Relaxed structures: InP

In InP, every P atom was replaced by N or Sb. Each began in the structure of InP, and the atoms and the lattice relaxed within its symmetry.

InN (F-43m), relaxed in PW91 (GPAW):
{"group": "F-43m", "cell": {"a": 5.034}, "sites": [["In", "4a", 0, 0, 0], ["N", "4c", 0.25, 0.25, 0.25]]}

InN (F-43m), relaxed in PBE (SIESTA):
{"group": "F-43m", "cell": {"a": 5.079}, "sites": [["In", "4a", 0, 0, 0], ["N", "4c", 0.25, 0.25, 0.25]]}
